Trigonal Pd2CuSn2 from first principles

This crystal was derived from Pd2AgSn2 (P-3m1) by replacing Ag by Cu.

Method
The geometry is from r2SCAN (500 eV cutoff) under symmetry constraints. Values from the hybrid HSE06, PBEsol and the machine-learned potential PET-OMat-S follow a separate relaxation.

Computing times, on virtual CPUs of a shared AMD EPYC server
Method | k-points | One run
r2SCAN | 10×10×7 | 48 s on 1 CPU
PBEsol | 10×10×7 | 28 s on 1 CPU
r2SCAN+SOC | 10×10×7 | 58 s on 2 CPUs
HSE06 | 8×8×6 | 49 s on 4 CPUs
HISS+SOC | 8×8×6 | 95 s on 16 CPUs
PET-OMat-S | n/a | under 1 s on 1 CPU
One run is the wall time to compute the 5-atom cell from scratch, at fixed geometry with those k-points, plus any analysis of its bands, orbitals and charges, which differs between methods.

HSE06 tends to make a metal's bands too wide and its moments too large, so a GGA is often nearer to measurement. The density of states is a broadened average over interpolated bands, and can be 20% or more from the value at the Fermi level itself.

Properties
Formation energy (eV/atom): r2SCAN gives −0.334, HSE06 gives −0.489, PBEsol gives −0.373, PET-OMat-S gives −0.348
Volume per atom (Å³): r2SCAN gives 18.40, HSE06 gives 18.47, PBEsol gives 18.11, PET-OMat-S gives 19.02
Bulk modulus (GPa): PBEsol gives 116, PET-OMat-S gives 93
Density of states at E_F (states/eV per atom): r2SCAN gives 0.27, HSE06 gives 0.25, PBEsol gives 0.29
Shear modulus (GPa): PBEsol gives 33, PET-OMat-S gives 17
Debye temperature from elasticity (K): PBEsol gives 240, PET-OMat-S gives 174
Highest phonon at Γ (cm⁻¹): r2SCAN gives 185, HSE06 gives 184, PBEsol gives 189, PET-OMat-S gives 173

It has no band gap in r2SCAN. It has none in HSE06 or HISS+SOC either.

Stability
At 0 K, r2SCAN finds no imaginary vibration at the zone centre.

Structure
The crystal is trigonal (P-3m1). Its primitive cell in JSON:
{"lattice_angstrom": [[4.4061, 0.0, 0.0], [-2.203, 3.8158, 0.0], [0.0, 0.0, 5.4711]], "species": ["Pd", "Pd", "Cu", "Sn", "Sn"], "fractional": [[0.3333, 0.6667, 0.1641], [0.6667, 0.3333, 0.8359], [0.0, 0.0, 0.0], [0.3333, 0.6667, 0.6692], [0.6667, 0.3333, 0.3308]]}